Relaxed structures: ZnSiAs2

Films of ZnSiAs2 with (110) faces were cut to different thicknesses. Each has the bulk's composition, and bare surfaces. The in-plane lattice was held at the bulk's, and all atoms relaxed.

The (110) surface of ZnSiAs2 (I-42d), 4.0 Å film, relaxed in PBEsol (GPAW):
8
Lattice="6.7444 -0.0099 0 -2.0955 6.4106 0 0 0 15.0647" pbc="T T F"
As 1.047 4.131 6.067
As 5.463 0.888 6.562
Si 1.398 6.12 7.141
Zn -0.82 3.268 7.337
Zn 2.553 3.263 7.728
Si -1.974 6.125 7.924
As 2.091 0.892 8.503
As 4.419 4.126 8.998

The (110) surface of ZnSiAs2 (I-42d), 5.9 Å film, relaxed in PBEsol (GPAW):
12
Lattice="6.7444 -0.0099 0 -2.0955 6.4106 0 0 0 17.045" pbc="T T F"
As 1.23 4.051 6.183
As 5.619 0.659 6.44
Zn -0.841 3.069 6.976
Si 1.402 6.173 6.972
As 2.106 0.96 8.428
Si 6.616 0.083 8.522
Zn 1.963 3.463 8.522
As 4.387 4.101 8.617
Si -0.788 3.158 10.073
Zn 1.47 6.251 10.069
As 5.761 0.853 10.605
As 1.177 3.978 10.862

The (110) surface of ZnSiAs2 (I-42d), 7.9 Å film, relaxed in PBEsol (GPAW):
16
Lattice="6.7444 -0.0099 0 -2.0955 6.4106 0 0 0 19.0252" pbc="T T F"
As 1.269 4.066 6.134
As 5.61 0.662 6.433
Zn -0.761 3.066 6.984
Si 1.437 6.133 7.061
Zn 2.175 3.413 8.367
Si 6.638 0.052 8.469
As 2.128 0.917 8.513
As 4.518 4.084 8.593
As 5.566 0.879 10.432
As 1.081 4.122 10.512
Si 5.591 3.257 10.556
Zn 3.223 0.208 10.659
Si 2.485 2.928 11.964
Zn -1.808 6.271 12.042
As 4.563 3.868 12.592
As 2.317 0.861 12.891
